Computed properties of TaRe3S6Te2 (P-6m2)

TaRe3S6Te2 was modelled from TaMo3S6Te2 (P-6m2; itself made from MoS2 by substitution) by replacing Mo by Re.

How was it computed?
Structure relaxed by PBE+D3(BJ) in the program VASP.

Computing times, on virtual CPUs of a shared server
Method | k-points | One run
PBE+D3(BJ) (VASP) | 11×11×1 | 3.9 min on 4 CPUs
One run is the wall time to compute the 12-atom cell from scratch, at fixed geometry with those k-points, plus any analysis of its bands, orbitals and charges, which differs between methods.

A machine-learned potential finds that this structure, once disturbed, distorts and gains at least 40 meV per atom. The density of states is a broadened average over interpolated bands, and can be 20% or more from the value at the Fermi level itself. The formation energy's elemental references include the S8 molecule. The spins were started parallel, and another order may lie lower.

Where are the atoms?
data_TaRe3S6Te2
_symmetry_space_group_name_H-M 'P-6m2'
_symmetry_Int_Tables_number 187
_cell_length_a 3.28
_cell_length_b 3.28
_cell_length_c 24.441
_cell_angle_alpha 90
_cell_angle_beta 90
_cell_angle_gamma 120
loop_
_atom_site_label
_atom_site_fract_x
_atom_site_fract_y
_atom_site_fract_z
S1 0.3333 0.6667 0.1779
S2 0.6667 0.3333 0.0643
S3 0.3333 0.6667 0.2981
Re1 0.6667 0.3333 0.238
Re2 0.3333 0.6667 0.5
Te1 0.6667 0.3333 0.4206
Ta1 0.3333 0.6667 0

What does the calculation predict?
Method | Formation energy (eV/atom) | Spin moment per atom (μB) | Volume per atom (Å³) | Density of states within 0.4 eV of E_F (states/eV per atom)
PBE+D3(BJ) | −0.426 | 0.07 | 18.98 | 0.66

It has no band gap in PBE+D3(BJ), and the states at the Fermi level are mainly Re d.